Relaxed structures: ZnGePAs

One point defect at a time was put into ZnGePAs: Zn vacancy; F interstitial. The perfect cell has 28 atoms. Its lattice was held, and the atoms relaxed.

A neutral Zn vacancy in ZnGePAs (R3m), 28-atom cell, relaxed in PBEsol (VASP):
{"group": "R3", "cell": {"a": 10.369, "c": 19.104}, "sites": [["As", "3a", 0, 0, 0.9426], ["As", "9b", 0.0469, 0.2395, 0.5983], ["As", "9b", 0.1427, 0.7144, 0.932], ["Ge", "3a", 0, 0, 0.5437], ["Ge", "9b", 0.0468, 0.2354, 0.2066], ["Ge", "9b", 0.1478, 0.7131, 0.5445], ["P", "3a", 0, 0, 0.4238], ["P", "9b", 0.0414, 0.2122, 0.0878], ["P", "9b", 0.1446, 0.7182, 0.4242], ["Zn", "9b", 0.0529, 0.2463, 0.7321], ["Zn", "9b", 0.1441, 0.7234, 0.066]]}

A neutral F interstitial in ZnGePAs (R3m), 28-atom cell, relaxed in PBEsol (VASP):
{"group": "R3", "cell": {"a": 10.369, "c": 19.104}, "sites": [["As", "3a", 0, 0, 0.0736], ["As", "9b", 0.0486, 0.2492, 0.7405], ["As", "9b", 0.1412, 0.7092, 0.076], ["F", "3a", 0, 0, 0.806], ["Ge", "3a", 0, 0, 0.6969], ["Ge", "9b", 0.0415, 0.2335, 0.3516], ["Ge", "9b", 0.1415, 0.7125, 0.6862], ["P", "3a", 0, 0, 0.5735], ["P", "9b", 0.0458, 0.2365, 0.2325], ["P", "9b", 0.1393, 0.7129, 0.5677], ["Zn", "3a", 0, 0, 0.205], ["Zn", "9b", 0.0454, 0.2349, 0.8731], ["Zn", "9b", 0.1467, 0.7158, 0.2099]]}
